Relaxed structures: In6WO12

The amount of N in In6WO12 was varied, by putting it in place of one O atom (4-fold site) in cells of 38 and 19 atoms. In each cell the atoms and the lattice relaxed.

N substituting for O (4-fold site) in In6WO12 (R-3), 4.17% N, spin-polarized, relaxed in r2SCAN (VASP):
38
Lattice="-6.0229 -4.7639 -2.7462 6.0273 0.005 -5.5107 6.0232 -4.7697 2.7552" pbc="T T T"
O 1.032 -4.133 -6.726
In 3.177 -3.919 -6.212
O 2.443 -1.993 -5.666
O 4.938 -7.928 -5.349
In 2.798 -7.345 -5.282
In -0.16 -5.605 -4.86
O 6.556 -5.629 -4.555
In 6.176 -3.408 -4.544
O -0.549 -3.606 -4.381
O 1.999 -5.448 -4.224
O 4.95 -0.941 -4.174
O 4.057 -3.813 -4.089
O 2.486 -8.659 -3.679
In 2.836 -1.358 -3.717
In 6.245 -6.981 -3.002
N -0.323 -6.683 -2.927
O 4.133 -6.324 -2.831
W 3.029 -4.775 -2.746
O 1.949 -3.139 -2.568
O 6.625 -2.779 -2.638
In -0.194 -2.547 -2.454
In 3.248 -8.196 -1.768
O 3.584 -0.859 -1.788
O 1.974 -5.669 -1.418
O 4.096 -3.999 -1.308
O 1.139 -8.67 -1.215
O -2.493 -5.937 -1.183
O 6.598 -5.891 -1.073
In -0.235 -6.077 -0.945
O -0.605 -3.91 -0.937
In 6.239 -3.89 -0.73
In 3.061 -2.244 -0.355
O 0.989 -1.657 -0.162
O 3.562 -7.543 0.176
In 2.787 -5.659 0.706
O 2.438 -3.66 1.073
O 4.925 -5.425 1.298
W 5.998 -4.754 2.737

N substituting for O (4-fold site) in In6WO12 (R-3), 4.17% N, spin-polarized, relaxed in PBEsol (VASP):
38
Lattice="-6.0023 -4.7582 -2.7641 5.9857 0.0081 -5.506 5.9991 -4.7603 2.7745" pbc="T T T"
O 1.026 -4.108 -6.748
In 3.166 -3.885 -6.222
O 2.424 -1.974 -5.677
O 4.897 -7.928 -5.337
In 2.768 -7.321 -5.254
In -0.207 -5.614 -4.853
O 6.527 -5.604 -4.554
In 6.155 -3.379 -4.542
O -0.562 -3.604 -4.4
O 1.927 -5.478 -4.193
O 4.931 -0.969 -4.17
O 4.034 -3.844 -4.1
O 2.445 -8.65 -3.675
In 2.802 -1.34 -3.726
In 6.202 -6.964 -3.006
N -0.452 -6.704 -2.92
O 4.094 -6.331 -2.856
W 2.993 -4.757 -2.756
O 1.917 -3.149 -2.624
O 6.567 -2.788 -2.606
In -0.204 -2.541 -2.474
In 3.219 -8.148 -1.775
O 3.536 -0.843 -1.801
O 1.958 -5.681 -1.411
O 4.044 -4.028 -1.297
O 1.129 -8.637 -1.226
O -2.472 -5.91 -1.141
O 6.552 -5.878 -1.074
In -0.206 -6.074 -0.951
O -0.585 -3.893 -0.941
In 6.191 -3.885 -0.69
In 3.135 -2.208 -0.299
O 1.038 -1.638 -0.15
W -0.006 -9.505 -0.001
O 3.552 -7.523 0.181
In 2.789 -5.629 0.701
O 2.443 -3.63 1.099
O 4.923 -5.427 1.317

N substituting for O (4-fold site) in In6WO12 (R-3), 8.33% N, spin-polarized, relaxed in r2SCAN (VASP):
19
Lattice="3.0236 4.7627 -2.7674 3.0326 -0.007 5.5324 3.0218 -4.7542 -2.7547" pbc="T T T"
O 5.002 -0.935 -4.173
O 4.073 3.152 -2.867
In 5.858 -0.86 -2.103
O 3.569 -0.859 -1.791
In 3.211 1.367 -1.79
O 5.479 1.133 -1.665
O 4.057 -4.041 -1.241
In 3.119 -2.226 -0.311
N 5.677 -1.931 -0.162
O 3.623 1.978 0.135
In 5.836 2.178 0.248
O 5.004 4.088 1.292
O 3.567 -1.157 1.613
In 5.851 -1.314 1.824
O 5.472 0.87 1.844
In 3.198 0.846 2.021
W 6.045 -4.751 2.759
O 4.959 -3.158 2.949
O 4.157 0.871 4.29

N substituting for O (4-fold site) in In6WO12 (R-3), 8.33% N, spin-polarized, relaxed in PBEsol (VASP):
19
Lattice="3.0015 4.7611 -2.7662 3.0284 -0.0085 5.5472 2.9921 -4.7438 -2.7466" pbc="T T T"
O 4.975 -0.974 -4.17
O 4.079 3.153 -2.892
In 5.802 -0.851 -2.081
O 3.532 -0.837 -1.809
In 3.198 1.406 -1.795
O 5.451 1.153 -1.65
O 4.017 -4.062 -1.235
In 3.165 -2.192 -0.276
N 5.539 -1.937 -0.146
O 3.592 1.97 0.158
In 5.801 2.192 0.277
O 4.962 4.053 1.327
O 3.549 -1.136 1.66
In 5.833 -1.308 1.822
O 5.449 0.875 1.86
In 3.191 0.865 2.056
W 6.02 -4.738 2.778
O 4.923 -3.178 2.942
O 4.142 0.871 4.283
